Relaxed structures: In2NP

In In2NP, every P atom was replaced by As or Sb. Each began in the structure of In2NP, and the atoms and the lattice relaxed within its symmetry.

In2NP (R3m), relaxed in r2SCAN+SOC (our DFT code):
{"group": "R3m", "cell": {"a": 3.837, "c": 19.164}, "sites": [["In", "3a", 0, 0, 0.5122], ["In", "3a", 0, 0, 0.9898], ["N", "3a", 0, 0, 0.6253], ["P", "3a", 0, 0, 0.1226]]}

In2NP (R3m), relaxed in vdW-DF-C09 (SIESTA):
{"group": "R3m", "cell": {"a": 3.857, "c": 19.308}, "sites": [["In", "3a", 0, 0, 0.0104], ["In", "3a", 0, 0, 0.4876], ["N", "3a", 0, 0, 0.3743], ["P", "3a", 0, 0, 0.8776]]}

In2NAs (R3m), relaxed in r2SCAN+SOC (our DFT code):
{"group": "R3m", "cell": {"a": 3.886, "c": 19.714}, "sites": [["As", "3a", 0, 0, 0.8785], ["In", "3a", 0, 0, 0.0125], ["In", "3a", 0, 0, 0.4844], ["N", "3a", 0, 0, 0.3746]]}

In2NAs (R3m), relaxed in vdW-DF-C09 (SIESTA):
{"group": "R3m", "cell": {"a": 3.901, "c": 19.922}, "sites": [["As", "3a", 0, 0, 0.879], ["In", "3a", 0, 0, 0.0129], ["In", "3a", 0, 0, 0.4839], ["N", "3a", 0, 0, 0.3742]]}

In2NSb (R3m), relaxed in r2SCAN+SOC (our DFT code):
{"group": "R3m", "cell": {"a": 3.961, "c": 21.299}, "sites": [["In", "3a", 0, 0, 0.0181], ["In", "3a", 0, 0, 0.4758], ["N", "3a", 0, 0, 0.3749], ["Sb", "3a", 0, 0, 0.8812]]}

In2NSb (R3m), relaxed in vdW-DF-C09 (SIESTA):
{"group": "R3m", "cell": {"a": 3.926, "c": 21.825}, "sites": [["In", "3a", 0, 0, 0.5257], ["In", "3a", 0, 0, 0.9818], ["N", "3a", 0, 0, 0.6255], ["Sb", "3a", 0, 0, 0.1171]]}

In2NAs (R3m), held on the lattice of In2NP, relaxed in r2SCAN (our DFT code):
{"group": "R3m", "cell": {"a": 3.839, "c": 19.172}, "sites": [["As", "3a", 0, 0, 0.8789], ["In", "3a", 0, 0, 0.013], ["In", "3a", 0, 0, 0.4848], ["N", "3a", 0, 0, 0.3733]]}

In2NAs (R3m), held on the lattice of In2NP, relaxed in PBEsol (our DFT code):
{"group": "R3m", "cell": {"a": 3.817, "c": 19.152}, "sites": [["As", "3a", 0, 0, 0.8795], ["In", "3a", 0, 0, 0.0138], ["In", "3a", 0, 0, 0.4839], ["N", "3a", 0, 0, 0.3728]]}

In2NAs (R3m), held on the lattice of In2NP, relaxed in r2SCAN+SOC (our DFT code):
{"group": "R3m", "cell": {"a": 3.837, "c": 19.164}, "sites": [["As", "3a", 0, 0, 0.8789], ["In", "3a", 0, 0, 0.0131], ["In", "3a", 0, 0, 0.4847], ["N", "3a", 0, 0, 0.3733]]}

In2NAs (R3m), held on the lattice of In2NP, relaxed in vdW-DF-C09 (SIESTA):
{"group": "R3m", "cell": {"a": 3.857, "c": 19.307}, "sites": [["As", "3a", 0, 0, 0.1207], ["In", "3a", 0, 0, 0.5157], ["In", "3a", 0, 0, 0.9864], ["N", "3a", 0, 0, 0.6272]]}
